Relaxed structures: LuTaO4

The crystal structure of LuTaO4 was changed from Pc to P2/c or C2/c. The composition was held, and the atoms and the lattice relaxed within each structure's symmetry.

LuTaO4 (Pc), relaxed in PBEsol (VASP):
{"group": "Pc", "cell": {"a": 5.165, "b": 5.083, "c": 5.529, "beta": 95.4}, "sites": [["Lu", "2a", 0.2812, 0.2246, 0.7182], ["O", "2a", 0.0398, 0.0449, 0.4036], ["O", "2a", 0.4443, 0.4291, 0.404], ["O", "2a", 0.5693, 0.0457, 0.0492], ["O", "2a", 0.9144, 0.4735, 0.6239], ["Ta", "2a", 0.751, 0.263, 0.301]]}

LuTaO4 (Pc), relaxed in RPBE (SIESTA):
{"group": "Pc", "cell": {"a": 5.245, "b": 5.187, "c": 5.676, "beta": 94.93}, "sites": [["Lu", "2a", 0.2781, 0.2267, 0.7171], ["O", "2a", 0.0389, 0.0512, 0.4007], ["O", "2a", 0.4489, 0.4292, 0.4031], ["O", "2a", 0.5682, 0.0477, 0.0588], ["O", "2a", 0.9147, 0.479, 0.6233], ["Ta", "2a", 0.7513, 0.2642, 0.297]]}

LuTaO4 (C2/c), relaxed in PBEsol (VASP):
{"group": "C2/c", "cell": {"a": 6.883, "b": 10.798, "c": 5.017, "beta": 130.81}, "sites": [["Lu", "4e", 0, 0.3679, 0.25], ["O", "8f", 0.1602, 0.2122, 0.6596], ["O", "8f", 0.2457, 0.0307, 0.2214], ["Ta", "4e", 0, 0.1016, 0.75]]}

LuTaO4 (C2/c), relaxed in RPBE (SIESTA):
{"group": "C2/c", "cell": {"a": 7.06, "b": 11.107, "c": 5.11, "beta": 131.19}, "sites": [["Lu", "4e", 0, 0.3696, 0.25], ["O", "8f", 0.1604, 0.2091, 0.6604], ["O", "8f", 0.2478, 0.0328, 0.2116], ["Ta", "4e", 0, 0.1043, 0.75]]}
